Relaxed structures: Ca2CuZn4Ge3

One point defect at a time was put into Ca2CuZn4Ge3: Ge vacancy (4-fold site); Cu interstitial. The perfect cell has 30 atoms. Its lattice was held, and the atoms relaxed.

Ca2CuZn4Ge3 (P-4m2), relaxed in r2SCAN:
{"group": "P-4m2", "cell": {"a": 4.115, "c": 10.763}, "sites": [["Ca", "2g", 0, 0.5, 0.752], ["Cu", "1a", 0, 0, 0], ["Ge", "1b", 0.5, 0.5, 0], ["Ge", "2g", 0, 0.5, 0.3596], ["Zn", "1c", 0.5, 0.5, 0.5], ["Zn", "1d", 0, 0, 0.5], ["Zn", "2g", 0, 0.5, 0.1325]]}

Ca2CuZn4Ge3 (P-4m2), relaxed in PBEsol:
{"group": "P-4m2", "cell": {"a": 4.082, "c": 10.717}, "sites": [["Ca", "2g", 0, 0.5, 0.7518], ["Cu", "1a", 0, 0, 0], ["Ge", "1b", 0.5, 0.5, 0], ["Ge", "2g", 0, 0.5, 0.3591], ["Zn", "1c", 0.5, 0.5, 0.5], ["Zn", "1d", 0, 0, 0.5], ["Zn", "2g", 0, 0.5, 0.133]]}

A neutral Ge vacancy (4-fold site) in Ca2CuZn4Ge3 (P-4m2), 30-atom cell, relaxed in r2SCAN:
29
Lattice="4.1149 4.1149 0 -8.2298 4.1149 0 0 0 10.763" pbc="T T T"
Zn -2.275 4.082 1.227
Zn 1.954 4.139 1.266
Zn -6.278 4.146 1.43
Ca -0.089 2.06 2.649
Ca -0.108 6.168 2.564
Ca -4.179 6.165 2.666
Ge -2.132 4.108 3.764
Ge 1.982 4.129 3.75
Ge -6.237 4.097 3.859
Zn -0.09 0.06 5.337
Zn -2.086 2.066 5.348
Zn 1.952 2.089 5.318
Zn -4.149 4.088 5.344
Zn -0.063 4.085 5.329
Zn -2.087 6.124 5.348
Ge -4.183 6.187 6.821
Ge -0.038 2.076 6.936
Ge -0.039 6.15 6.894
Ca -6.232 4.102 7.992
Ca -2.099 4.098 8.115
Ca 2.026 4.15 8.057
Zn -4.28 6.215 9.301
Zn 0.045 6.123 9.47
Ge -1.744 2.021 10.575
Cu -0.037 0.081 10.721
Zn 1.841 2.025 10.694
Cu -0.074 3.846 10.678
Cu -4.399 4.198 10.674
Ge -2.189 6.261 10.679

A neutral Ge vacancy (4-fold site) in Ca2CuZn4Ge3 (P-4m2), 30-atom cell, relaxed in PBEsol:
29
Lattice="4.0818 4.0818 0 -8.1636 4.0818 0 0 0 10.7173" pbc="T T T"
Zn -2.255 4.021 1.192
Zn 1.961 4.106 1.258
Zn -6.238 4.124 1.444
Ca -0.084 2.05 2.643
Ca -0.115 6.112 2.553
Ca -4.149 6.111 2.655
Ge -2.114 4.064 3.728
Ge 1.962 4.101 3.736
Ge -6.19 4.066 3.858
Zn -0.1 0.072 5.33
Zn -2.071 2.053 5.338
Zn 1.917 2.078 5.309
Zn -4.109 4.047 5.322
Zn -0.07 4.05 5.317
Zn -2.07 6.064 5.324
Ge -4.158 6.133 6.79
Ge -0.042 6.103 6.886
Ge -0.051 2.064 6.965
Ca -6.188 4.063 7.959
Ca 1.996 4.103 8.015
Ca -2.091 4.091 8.082
Zn -4.259 6.164 9.254
Zn -4.009 2.004 9.45
Ge -1.635 1.986 10.465
Zn 1.782 2.003 10.617
Cu -0.056 3.852 10.621
Cu -4.378 4.169 10.629
Ge -2.176 6.221 10.636
Cu -0.015 0.058 10.651

A neutral Cu interstitial in Ca2CuZn4Ge3 (P-4m2), 30-atom cell, relaxed in r2SCAN:
31
Lattice="4.1149 4.1149 0 -8.2298 4.1149 0 0 0 10.763" pbc="T T T"
Cu -4.157 8.002 0.05
Ge 2.11 2.352 0.131
Cu -3.765 4.124 0.109
Ge -2.131 6.052 0.059
Zn -1.807 4.091 1.528
Zn 2.115 4.318 1.536
Zn -6.123 4.134 1.596
Ca -4.036 2.112 2.707
Ca 0.107 2.084 2.734
Ca -4.057 6.168 2.735
Ge -1.953 4.086 3.908
Ge 2.089 4.169 3.915
Ge -6.12 4.111 3.975
Zn -0.029 0.023 5.377
Zn -1.994 2.064 5.446
Zn 2.078 2.128 5.359
Zn -3.984 4.074 5.367
Zn 0.061 4.114 5.442
Zn -1.967 6.086 5.364
Ge -4.077 6.146 6.838
Ge -4.05 2.034 6.938
Ge 0.051 2.058 6.941
Ca -6.152 4.068 7.499
Ca -1.982 4.084 8.117
Ca 2.092 4.116 8.117
Zn -4.186 6.001 9.277
Zn 0.141 1.889 9.404
Zn -4.183 2.148 9.405
Cu -5.997 4.239 10.065
Ge -2.007 2.121 10.749
Cu 0.135 4.077 10.757

A neutral Cu interstitial in Ca2CuZn4Ge3 (P-4m2), 30-atom cell, relaxed in PBEsol:
31
Lattice="4.0818 4.0818 0 -8.1636 4.0818 0 0 0 10.7173" pbc="T T T"
Cu -3.76 4.097 0.143
Ge -2.115 5.992 0.081
Cu -4.134 7.952 0.07
Ge 2.095 2.32 0.159
Zn -1.78 4.033 1.525
Zn 2.078 4.299 1.533
Zn -6.06 4.102 1.579
Ca -4.012 2.097 2.7
Ca 0.111 2.057 2.727
Ca -4.021 6.12 2.727
Ge -1.932 4.046 3.886
Ge 2.067 4.138 3.893
Ge -6.07 4.077 3.952
Zn 2.062 2.113 5.334
Zn -3.948 4.039 5.341
Zn -1.946 6.036 5.339
Zn -0.028 0.027 5.351
Zn -1.976 2.047 5.428
Zn 0.062 4.081 5.425
Ge -4.04 6.099 6.812
Ge -4.014 2.02 6.918
Ge 0.054 2.044 6.92
Ca -6.096 4.041 7.441
Ca -1.963 4.055 8.083
Ca 2.077 4.082 8.084
Zn -4.15 5.959 9.24
Zn 0.162 1.86 9.359
Zn -4.165 2.154 9.359
Cu -5.966 4.19 9.986
Ge -1.989 2.099 10.677
Cu 0.128 4.055 10.686
